Relaxed structures: SnGe9

In SnGe9, one Sn atom in 4 was replaced by Al, Ga or In. All runs used one cell of 40 atoms, in which the atoms and the lattice relaxed.

Al substituting for Sn in SnGe9 (R3m), 1 in 4, relaxed in PBEsol:
{"group": "R3m", "cell": {"a": 8.1, "c": 50.047}, "sites": [["Al", "3a", 0, 0, 0.0985], ["Ge", "3a", 0, 0, 0.0489], ["Ge", "3a", 0, 0, 0.2502], ["Ge", "3a", 0, 0, 0.2994], ["Ge", "3a", 0, 0, 0.4531], ["Ge", "3a", 0, 0, 0.5019], ["Ge", "3a", 0, 0, 0.6485], ["Ge", "3a", 0, 0, 0.6977], ["Ge", "3a", 0, 0, 0.8511], ["Ge", "3a", 0, 0, 0.9003], ["Ge", "9b", 0.0004, 0.5002, 0.8516], ["Ge", "9b", 0.0008, 0.5004, 0.0471], ["Ge", "9b", 0.0035, 0.5018, 0.698], ["Ge", "9b", 0.1667, 0.3333, 0.9821], ["Ge", "9b", 0.1667, 0.3334, 0.234], ["Ge", "9b", 0.1669, 0.3338, 0.5834], ["Ge", "9b", 0.1669, 0.3339, 0.6326], ["Ge", "9b", 0.1669, 0.3339, 0.835], ["Ge", "9b", 0.1767, 0.3534, 0.7864], ["Sn", "9b", 0.1702, 0.3404, 0.4332]]}

Ga substituting for Sn in SnGe9 (R3m), 1 in 4, relaxed in PBEsol:
{"group": "R3m", "cell": {"a": 8.099, "c": 49.981}, "sites": [["Ga", "3a", 0, 0, 0.0987], ["Ge", "3a", 0, 0, 0.0496], ["Ge", "3a", 0, 0, 0.2504], ["Ge", "3a", 0, 0, 0.2997], ["Ge", "3a", 0, 0, 0.4532], ["Ge", "3a", 0, 0, 0.5021], ["Ge", "3a", 0, 0, 0.6485], ["Ge", "3a", 0, 0, 0.6977], ["Ge", "3a", 0, 0, 0.8507], ["Ge", "3a", 0, 0, 0.9001], ["Ge", "9b", 0.0002, 0.5001, 0.9008], ["Ge", "9b", 0.0007, 0.5003, 0.6489], ["Ge", "9b", 0.0009, 0.5004, 0.8516], ["Ge", "9b", 0.0009, 0.5005, 0.0471], ["Ge", "9b", 0.0043, 0.5021, 0.6982], ["Ge", "9b", 0.167, 0.334, 0.6326], ["Ge", "9b", 0.167, 0.334, 0.5833], ["Ge", "9b", 0.1673, 0.3346, 0.8348], ["Ge", "9b", 0.1773, 0.3546, 0.786], ["Sn", "9b", 0.1698, 0.3396, 0.4332]]}

In substituting for Sn in SnGe9 (R3m), 1 in 4, relaxed in PBEsol:
{"group": "R3m", "cell": {"a": 8.125, "c": 50.241}, "sites": [["Ge", "3a", 0, 0, 0.0469], ["Ge", "3a", 0, 0, 0.2015], ["Ge", "3a", 0, 0, 0.2504], ["Ge", "3a", 0, 0, 0.4538], ["Ge", "3a", 0, 0, 0.5988], ["Ge", "3a", 0, 0, 0.6477], ["Ge", "3a", 0, 0, 0.8023], ["Ge", "3a", 0, 0, 0.8514], ["Ge", "3a", 0, 0, 0.9981], ["Ge", "9b", 0.0007, 0.5003, 0.6483], ["Ge", "9b", 0.0008, 0.5004, 0.5993], ["Ge", "9b", 0.0019, 0.5009, 0.8517], ["Ge", "9b", 0.0076, 0.5038, 0.0459], ["Ge", "9b", 0.1667, 0.3335, 0.534], ["Ge", "9b", 0.1668, 0.3336, 0.1361], ["Ge", "9b", 0.1668, 0.3337, 0.7863], ["Ge", "9b", 0.1669, 0.3337, 0.583], ["Ge", "9b", 0.1673, 0.3346, 0.3308], ["In", "3a", 0, 0, 0.4023], ["Sn", "9b", 0.0047, 0.5024, 0.4002]]}
